Crystal record: BaGd2Te4 (Pnma)

The starting structure is Materials Project mp-1182773.

Method
VASP relaxed the atoms and the lattice in PBE+U, with PBE PAW potentials (Te, Ba_sv_GW, Gd), a 520 eV cutoff, Gaussian smearing of 0.05 eV, U = 6 eV on Gd f and 2×5×2 k-points along the computed cell's own vectors. The spins are collinear and spin–orbit coupling is left out, so no moment has an orbital part. An atom's moment is the part within a sphere round it, so the atoms' moments needn't add up to the cell's. In a test, a search of spin orders like the one below ended with antiparallel spins for three in four known antiferromagnets, and with parallel ones for seven in eight ferromagnets.

Computing times, on virtual CPUs of a shared server
Method | k-points | Work | Runs | Total CPU time
PBE+U (VASP) | 2×5×2 | 1 cell of 28 atoms, relaxed | 6 | 57 h
A total includes any relaxation, mostly from another method's geometry, and further runs for band edges, spin states, other properties or references, whose cells and meshes can differ.

The PBE+U formation energy is against the pure elements, each relaxed by the same method. It includes the fitted corrections of Wang et al. (2021) that the Materials Project uses: −0.422 eV for each Te. In a test on known compounds, such values lay typically 0.05 eV per atom from measured enthalpies, and over 0.18 in one case of ten. It doesn't show whether the crystal is stable against other compounds.

Structure
The crystal is orthorhombic (Pnma). Its 28-atom cell in JSON:
{"lattice_angstrom": [[13.8669, 0.0, 0.0], [0.0, 4.5322, 0.0], [0.0, 0.0, 16.4322]], "species": ["Te", "Te", "Te", "Te", "Te", "Te", "Te", "Te", "Te", "Te", "Te", "Te", "Te", "Te", "Te", "Te", "Ba", "Ba", "Ba", "Ba", "Gd", "Gd", "Gd", "Gd", "Gd", "Gd", "Gd", "Gd"], "fractional": [[0.5905, 0.25, 0.4226], [0.0905, 0.25, 0.0774], [0.4095, 0.75, 0.5774], [0.9095, 0.75, 0.9226], [0.7951, 0.25, 0.165], [0.2951, 0.25, 0.335], [0.2049, 0.75, 0.835], [0.7049, 0.75, 0.665], [0.8713, 0.25, 0.4705], [0.3713, 0.25, 0.0295], [0.1287, 0.75, 0.5295], [0.6287, 0.75, 0.9705], [0.9728, 0.25, 0.7159], [0.4728, 0.25, 0.7841], [0.0272, 0.75, 0.2841], [0.5272, 0.75, 0.2159], [0.739, 0.25, 0.8314], [0.239, 0.25, 0.6686], [0.261, 0.75, 0.1686], [0.761, 0.75, 0.3314], [0.5815, 0.25, 0.0966], [0.0815, 0.25, 0.4034], [0.4185, 0.75, 0.9034], [0.9185, 0.75, 0.5966], [0.0605, 0.25, 0.8905], [0.5605, 0.25, 0.6095], [0.9395, 0.75, 0.1095], [0.4395, 0.75, 0.3905]]}

Spin moments in μB, in the same order of atoms:
PBE+U: 0.01 0.01 −0.01 −0.01 0.01 0.01 −0.01 −0.01 0.01 0.01 −0.01 −0.01 0.02 0.02 −0.02 −0.02 0.00 0.00 0.00 0.00 6.89 6.89 −6.89 −6.89 6.89 6.89 −6.89 −6.89

Results
Property | Method and value
Net spin moment of the 28-atom cell | PBE+U gives 0.00 μB
Formation energy | PBE+U gives −1.786 eV/atom
Volume | PBE+U gives 36.88 Å³ per atom

In PBE+U the state given has antiparallel spins that cancel, and a gap at the computed k-points. Its spins started with sizes of 7 μB on Gd. The crystal was first relaxed from a start with parallel spins, and two other patterns of signs were then tried at that geometry. The lower lay 1 meV per atom of Gd below the first state, so it was relaxed in its turn and is the one given. The first had parallel spins, with a net moment of 56.00 μB for this cell. So small a difference leaves the true order open. The relaxation kept the symmetry of the atoms and their starting spins. Any distortions of under 0.02 Å were then averaged out.

Experiment
The measured lattice constant b is 4.4822 Å at 153 K (Narducci et al., 2000; one of 2 reports), while PBE+U gives 4.532 Å. The measured lattice constant a is 13.6924 Å at 153 K (Narducci et al., 2000; one of 2 reports), while PBE+U gives 13.867 Å. The measured lattice constant c is 16.2597 Å at 153 K (Narducci et al., 2000; one of 2 reports), while PBE+U gives 16.432 Å.